Computed properties of InGaSTe (P-3m1)

The starting structure is that of GaS (P6_3/mmc), with 1/2 of the S replaced by Te and 1/2 of the Ga replaced by In in one ordered arrangement.

Structure relaxed by r2SCAN+D3(BJ) in our DFT code. Relaxed separately: the hybrid HSE06+D3(BJ) (our DFT code), rVV10 (our DFT code) and the machine-learned potential PET-MAD-S 1.6+D3(BJ).

Computing times, on virtual CPUs of a shared AMD EPYC server
Method | k-points | One run
r2SCAN+D3(BJ) (our DFT code) | 7×7×2 | 34 s on 1 CPU
r2SCAN+D3(BJ) (GPAW) | 7×7×2 | not given
rVV10 (our DFT code) | 7×7×2 | 19 s on 1 CPU
r2SCAN+rVV10 (VASP) | 7×7×2 | not given
HSEsol (VASP) | 4×4×1 | not given
HSE06+D3(BJ) (our DFT code) | 4×4×1 | 37 s on 1 CPU
PET-MAD-S 1.6+D3(BJ) | n/a | under 1 s on 1 CPU
One run is the wall time to compute the 8-atom cell from scratch, at fixed geometry with those k-points, plus any analysis of its bands, orbitals and charges, which differs between methods. Semilocal runs correct the energies, forces and stresses of HSE06+D3(BJ) (our DFT code) for a coarse k-mesh, and a single run's time leaves them out.

Spin-orbit coupling is left out of the properties listed below, though the crystal holds Te. The formation energy's elemental references include the S8 molecule. HSE06+D3(BJ) (our DFT code): In tests on layered crystals, this functional made a layer's own lattice about 1% too small, and put the layers about 3% too close. The HSE06+D3(BJ) k-mesh is coarse, which can put its gap about 0.1 eV off.

Trigonal, P-3m1 (No. 164), with a = 3.951 Å, c = 16.627 Å
S 2d (2/3, 1/3, 0.4085)
Ga 2d (1/3, 2/3, 0.3547)
In 2d (1/3, 2/3, 0.1978)
Te 2d (2/3, 1/3, 0.1033)

At 0 K, r2SCAN+D3(BJ) finds no imaginary vibration at the zone centre.

Property | Method and value
Band gap (eV) | r2SCAN+D3(BJ) gives 0.22, HSE06+D3(BJ) gives 0.50, rVV10 gives 0.00
Formation energy (eV/atom) | r2SCAN+D3(BJ) gives −0.480, HSE06+D3(BJ) gives −0.456, rVV10 gives −0.381, PET-MAD-S 1.6+D3(BJ) gives −0.498
Volume per atom (Å³) | r2SCAN+D3(BJ) gives 28.10, HSE06+D3(BJ) gives 26.66, rVV10 gives 29.28, PET-MAD-S 1.6+D3(BJ) gives 27.94
Bulk modulus (GPa) | rVV10 gives 28, PET-MAD-S 1.6+D3(BJ) gives 29
Harmonic-mean electron mass (m_e) | HSE06+D3(BJ) gives 0.148
Harmonic-mean hole mass (m_e) | HSE06+D3(BJ) gives 0.26
Shear modulus (GPa) | rVV10 gives 13, PET-MAD-S 1.6+D3(BJ) gives 17

The r2SCAN+D3(BJ) gap is so narrow that the bands may be crossed or inverted.